Relaxed structures: La2Pd2Bi

One point defect at a time was put into La2Pd2Bi: Bi-on-Pd antisite; La vacancy. The perfect cell has 30 atoms. Its lattice was held, and the atoms relaxed.

La2Pd2Bi (P4/mbm), relaxed in r2SCAN:
{"group": "P4/mbm", "cell": {"a": 7.886, "c": 4.101}, "sites": [["Bi", "2b", 0, 0, 0.5], ["La", "4g", 0.1813, 0.6813, 0], ["Pd", "4h", 0.1223, 0.3777, 0.5]]}

A neutral Bi-on-Pd antisite in La2Pd2Bi (P4/mbm), 30-atom cell, relaxed in r2SCAN:
{"group": "Amm2", "cell": {"a": 12.302, "b": 11.153, "c": 11.153}, "sites": [["Bi", "2a", 0, 0, 0.8852], ["Bi", "4d", 0, 0.2305, 0.2416], ["Bi", "8f", 0.3343, 0.2485, 0.7519], ["La", "2b", 0.5, 0, 0.3175], ["La", "2b", 0.5, 0, 0.682], ["La", "4c", 0.1694, 0, 0.3206], ["La", "4c", 0.1746, 0, 0.6716], ["La", "4e", 0.5, 0.1789, 0.0017], ["La", "8f", 0.1744, 0.1871, 0.0042], ["Pd", "2a", 0, 0, 0.1292], ["Pd", "4c", 0.3339, 0, 0.1204], ["Pd", "4c", 0.3346, 0, 0.8757], ["Pd", "4d", 0, 0.1226, 0.5035], ["Pd", "8f", 0.3398, 0.1222, 0.4979]]}

A neutral Bi-on-Pd antisite in La2Pd2Bi (P4/mbm), 30-atom cell, relaxed in PBEsol:
{"group": "Amm2", "cell": {"a": 11.762, "b": 11.178, "c": 11.178}, "sites": [["Bi", "2a", 0, 0, 0.884], ["Bi", "4d", 0, 0.2331, 0.2431], ["Bi", "8f", 0.3344, 0.2486, 0.7522], ["La", "2b", 0.5, 0, 0.3177], ["La", "2b", 0.5, 0, 0.6819], ["La", "4c", 0.1706, 0, 0.3237], ["La", "4c", 0.1751, 0, 0.6674], ["La", "4e", 0.5, 0.175, 0.0019], ["La", "8f", 0.1749, 0.1859, 0.0044], ["Pd", "2a", 0, 0, 0.1302], ["Pd", "4c", 0.3321, 0, 0.8755], ["Pd", "4c", 0.3322, 0, 0.121], ["Pd", "4d", 0, 0.1228, 0.5014], ["Pd", "8f", 0.3429, 0.1227, 0.498]]}

A neutral La vacancy in La2Pd2Bi (P4/mbm), 30-atom cell, relaxed in r2SCAN:
{"group": "Amm2", "cell": {"a": 12.302, "b": 11.153, "c": 11.153}, "sites": [["Bi", "4e", 0.5, 0.2479, 0.751], ["Bi", "8f", 0.1611, 0.2474, 0.7479], ["La", "2a", 0, 0, 0.3265], ["La", "4c", 0.3275, 0, 0.6825], ["La", "4c", 0.3346, 0, 0.3195], ["La", "4d", 0, 0.1821, 0.9972], ["La", "8f", 0.3318, 0.1803, 0.0004], ["Pd", "2b", 0.5, 0, 0.1204], ["Pd", "2b", 0.5, 0, 0.8753], ["Pd", "4c", 0.1653, 0, 0.1246], ["Pd", "4c", 0.1673, 0, 0.8789], ["Pd", "4e", 0.5, 0.1218, 0.5021], ["Pd", "8f", 0.1719, 0.1236, 0.4988]]}

A neutral La vacancy in La2Pd2Bi (P4/mbm), 30-atom cell, relaxed in PBEsol:
{"group": "Amm2", "cell": {"a": 11.762, "b": 11.178, "c": 11.178}, "sites": [["Bi", "4e", 0.5, 0.2477, 0.7505], ["Bi", "8f", 0.159, 0.2446, 0.748], ["La", "2a", 0, 0, 0.3289], ["La", "4c", 0.3268, 0, 0.6806], ["La", "4c", 0.3338, 0, 0.321], ["La", "4d", 0, 0.1802, 0.9991], ["La", "8f", 0.3319, 0.1784, 0], ["Pd", "2b", 0.5, 0, 0.1208], ["Pd", "2b", 0.5, 0, 0.8751], ["Pd", "4c", 0.1617, 0, 0.8782], ["Pd", "4c", 0.1655, 0, 0.1246], ["Pd", "4e", 0.5, 0.1221, 0.5017], ["Pd", "8f", 0.1705, 0.1239, 0.4983]]}
